Relaxed structures: Au2In4Sn

A uniaxial stress strained Au2In4Sn along [001]. Positive strain is tensile. The atoms and the rest of the lattice relaxed, so that the only stress is the imposed one.

Au2In4Sn (I4mm), unstable to distortion according to a learned potential, relaxed in PBEsol (VASP):
{"group": "I4mm", "cell": {"a": 3.275, "c": 29.518}, "sites": [["Au", "2a", 0, 0, 0.2849], ["Au", "2a", 0, 0, 0.5719], ["In", "2a", 0, 0, 0.0097], ["In", "2a", 0, 0, 0.4284], ["In", "2a", 0, 0, 0.7226], ["In", "2a", 0, 0, 0.8467], ["Sn", "2a", 0, 0, 0.1358]]}

Au2In4Sn (I4mm), -1.2% uniaxial strain along [001], relaxed in r2SCAN (VASP):
{"group": "I4mm", "cell": {"a": 3.318, "c": 29.602}, "sites": [["Au", "2a", 0, 0, 0.2852], ["Au", "2a", 0, 0, 0.5715], ["In", "2a", 0, 0, 0.0096], ["In", "2a", 0, 0, 0.4286], ["In", "2a", 0, 0, 0.7232], ["In", "2a", 0, 0, 0.8469], ["Sn", "2a", 0, 0, 0.135]]}

Au2In4Sn (I4mm), -1.2% uniaxial strain along [001], relaxed in PBEsol (VASP):
{"group": "I4mm", "cell": {"a": 3.292, "c": 29.168}, "sites": [["Au", "2a", 0, 0, 0.2848], ["Au", "2a", 0, 0, 0.5718], ["In", "2a", 0, 0, 0.0095], ["In", "2a", 0, 0, 0.4285], ["In", "2a", 0, 0, 0.7226], ["In", "2a", 0, 0, 0.8469], ["Sn", "2a", 0, 0, 0.1358]]}

Au2In4Sn (I4mm), -2.4% uniaxial strain along [001], relaxed in r2SCAN (VASP):
{"group": "I4mm", "cell": {"a": 3.338, "c": 29.242}, "sites": [["Au", "2a", 0, 0, 0.2851], ["Au", "2a", 0, 0, 0.5715], ["In", "2a", 0, 0, 0.0096], ["In", "2a", 0, 0, 0.4288], ["In", "2a", 0, 0, 0.7231], ["In", "2a", 0, 0, 0.847], ["Sn", "2a", 0, 0, 0.135]]}

Au2In4Sn (I4mm), -2.4% uniaxial strain along [001], relaxed in PBEsol (VASP):
{"group": "I4mm", "cell": {"a": 3.313, "c": 28.814}, "sites": [["Au", "2a", 0, 0, 0.2847], ["Au", "2a", 0, 0, 0.5718], ["In", "2a", 0, 0, 0.0095], ["In", "2a", 0, 0, 0.4286], ["In", "2a", 0, 0, 0.7226], ["In", "2a", 0, 0, 0.8469], ["Sn", "2a", 0, 0, 0.1358]]}

Au2In4Sn (I4mm), -3.6% uniaxial strain along [001], relaxed in r2SCAN (VASP):
{"group": "I4mm", "cell": {"a": 3.36, "c": 28.883}, "sites": [["Au", "2a", 0, 0, 0.2849], ["Au", "2a", 0, 0, 0.5716], ["In", "2a", 0, 0, 0.0097], ["In", "2a", 0, 0, 0.4289], ["In", "2a", 0, 0, 0.7229], ["In", "2a", 0, 0, 0.8469], ["Sn", "2a", 0, 0, 0.135]]}

Au2In4Sn (I4mm), -3.6% uniaxial strain along [001], relaxed in PBEsol (VASP):
{"group": "I4mm", "cell": {"a": 3.333, "c": 28.46}, "sites": [["Au", "2a", 0, 0, 0.2847], ["Au", "2a", 0, 0, 0.5719], ["In", "2a", 0, 0, 0.0096], ["In", "2a", 0, 0, 0.4287], ["In", "2a", 0, 0, 0.7224], ["In", "2a", 0, 0, 0.8468], ["Sn", "2a", 0, 0, 0.1359]]}

Au2In4Sn (I4mm), -3.6% uniaxial strain along [001], other dimensions held, relaxed in r2SCAN (VASP):
{"group": "I4mm", "cell": {"a": 3.301, "c": 28.883}, "sites": [["Au", "2a", 0, 0, 0.2851], ["Au", "2a", 0, 0, 0.5714], ["In", "2a", 0, 0, 0.0088], ["In", "2a", 0, 0, 0.4286], ["In", "2a", 0, 0, 0.7224], ["In", "2a", 0, 0, 0.8476], ["Sn", "2a", 0, 0, 0.1361]]}

Au2In4Sn (I4mm), -3.6% uniaxial strain along [001], other dimensions held, relaxed in PBEsol (VASP):
{"group": "I4mm", "cell": {"a": 3.275, "c": 28.46}, "sites": [["Au", "2a", 0, 0, 0.2849], ["Au", "2a", 0, 0, 0.5716], ["In", "2a", 0, 0, 0.0086], ["In", "2a", 0, 0, 0.4285], ["In", "2a", 0, 0, 0.722], ["In", "2a", 0, 0, 0.8477], ["Sn", "2a", 0, 0, 0.1366]]}
